Relaxed structures: Al2S2Se

Sheets with different numbers of (100) layers were taken from layered Al2S2Se, stacked as in the bulk. Indices refer to the conventional cell of the ordered crystal (C2/m). Each sheet stands free in vacuum, and its atoms and in-plane lattice relaxed.

Al2S2Se (C2/m), relaxed in HSE06+D3 (VASP):
{"group": "C2/m", "cell": {"a": 20.048, "b": 3.558, "c": 6.025, "beta": 93.25}, "sites": [["Al", "4i", 0.1177, 0, 0.4216], ["Al", "4i", 0.155, 0.5, 0.0075], ["S", "4i", 0.0662, 0.5, 0.2584], ["S", "4i", 0.1115, 0, 0.7869], ["Se", "4i", 0.219, 0, 0.2294]]}

Al2S2Se (C2/m), relaxed in rVV10 (our DFT code):
{"group": "C2/m", "cell": {"a": 20.064, "b": 3.61, "c": 6.114, "beta": 94.58}, "sites": [["Al", "4i", 0.1136, 0, 0.4235], ["Al", "4i", 0.1493, 0.5, 0.0148], ["S", "4i", 0.0603, 0.5, 0.2596], ["S", "4i", 0.1071, 0, 0.7871], ["Se", "4i", 0.2162, 0, 0.2364]]}

A sheet of Al2S2Se (C2/m), 1 layer, unstable to distortion according to a learned potential, relaxed in HSE06+D3 (VASP):
5
Lattice="6.0388 0 0 0 3.5423 0 0 0 16.1177" pbc="T T F"
S 1.467 1.771 6.448
Al 2.338 0 7.558
S 4.556 0 7.563
Al 5.964 1.771 8.237
Se 1.087 0 9.589

A sheet of Al2S2Se (C2/m), 1 layer, unstable to distortion according to a learned potential, relaxed in rVV10 (our DFT code):
5
Lattice="6.1103 0 0 0 3.5905 0 0 0 16.1177" pbc="T T F"
S 1.489 1.795 6.444
S 4.611 0 7.533
Al 2.372 0 7.558
Al 6.024 1.795 8.242
Se 1.099 0 9.619

A sheet of Al2S2Se (C2/m), 1 layer, unstable to distortion according to a learned potential, relaxed in r2SCAN+D3(BJ) (our DFT code):
5
Lattice="6.0474 0 0 0 3.5481 0 0 0 16.1177" pbc="T T F"
S 1.471 1.774 6.449
Al 2.341 0 7.559
S 4.56 0 7.559
Al 5.971 1.774 8.237
Se 1.091 0 9.592

A sheet of Al2S2Se (C2/m), 2 layers, relaxed in HSE06+D3 (VASP):
10
Lattice="6.0283 0 0 0 3.5567 0 0 0 20.5866" pbc="T T F"
S 1.369 1.778 6.598
S 4.505 0 7.509
Al 2.295 0 7.631
Al 5.789 1.778 8.382
Se 1.023 0 9.664
Se 4.215 1.778 10.923
Al 5.477 0 12.205
Al 2.943 1.778 12.955
S 0.733 1.778 13.077
S 3.869 0 13.988

A sheet of Al2S2Se (C2/m), 2 layers, relaxed in rVV10 (our DFT code):
10
Lattice="6.1158 0 0 0 3.6053 0 0 0 20.5866" pbc="T T F"
S 1.486 1.803 6.49
S 4.638 0 7.422
Al 2.405 0 7.554
Al 5.967 1.803 8.268
Se 1.097 0 9.609
Se 4.217 1.803 10.977
Al 5.462 0 12.318
Al 2.909 1.803 13.033
S 0.676 1.803 13.165
S 3.828 0 14.097

A sheet of Al2S2Se (C2/m), 2 layers, relaxed in r2SCAN+D3(BJ) (our DFT code):
10
Lattice="6.0378 0 0 0 3.5673 0 0 0 20.5866" pbc="T T F"
S 1.378 1.784 6.636
S 4.517 0 7.525
Al 2.308 0 7.658
Al 5.791 1.784 8.418
Se 1.037 0 9.697
Se 4.209 1.784 10.89
Al 5.493 0 12.168
Al 2.938 1.784 12.929
S 0.729 1.784 13.061
S 3.869 0 13.951

A sheet of Al2S2Se (C2/m), 4 layers, relaxed in HSE06+D3 (VASP):
20
Lattice="6.0281 0 0 0 3.5571 0 0 0 30.5861" pbc="T T F"
S 1.285 1.779 6.57
S 4.42 0 7.484
Al 2.211 0 7.603
Al 5.706 1.779 8.354
Se 0.94 0 9.636
Se 4.132 1.779 10.897
Al 5.392 0 12.181
Al 2.857 1.779 12.925
S 0.649 1.779 13.046
S 3.78 0 13.959
S 0.668 0 16.627
S 3.799 1.779 17.54
Al 1.59 1.779 17.661
Al 5.084 0 18.405
Se 0.316 1.779 19.689
Se 3.508 0 20.95
Al 4.77 1.779 22.232
Al 2.237 0 22.983
S 0.028 0 23.102
S 3.163 1.779 24.016

A sheet of Al2S2Se (C2/m), 4 layers, relaxed in rVV10 (our DFT code):
20
Lattice="6.1141 0 0 0 3.6071 0 0 0 30.5861" pbc="T T F"
S 1.393 1.804 6.475
S 4.546 0 7.408
Al 2.313 0 7.537
Al 5.874 1.804 8.255
Se 1.008 0 9.594
Se 4.133 1.804 10.963
Al 5.384 0 12.3
Al 2.829 1.804 13.018
S 0.595 1.804 13.142
S 3.75 0 14.083
S 0.761 0 16.503
S 3.916 1.804 17.444
Al 1.682 1.804 17.568
Al 5.241 0 18.286
Se 0.378 1.804 19.623
Se 3.503 0 20.992
Al 4.751 1.804 22.331
Al 2.198 0 23.049
S 6.079 0 23.178
S 3.118 1.804 24.111

A sheet of Al2S2Se (C2/m), 4 layers, relaxed in r2SCAN+D3(BJ) (our DFT code):
20
Lattice="6.0341 0 0 0 3.5677 0 0 0 30.5861" pbc="T T F"
S 1.29 1.784 6.73
S 4.428 0 7.617
Al 2.219 0 7.752
Al 5.7 1.784 8.512
Se 0.949 0 9.791
Se 4.116 1.784 10.979
Al 5.399 0 12.256
Al 2.845 1.784 13.015
S 0.636 1.784 13.145
S 3.772 0 14.038
S 0.68 0 16.548
S 3.816 1.784 17.441
Al 1.607 1.784 17.571
Al 5.087 0 18.33
Se 0.336 1.784 19.607
Se 3.503 0 20.795
Al 4.786 1.784 22.074
Al 2.233 0 22.834
S 0.024 0 22.969
S 3.162 1.784 23.856
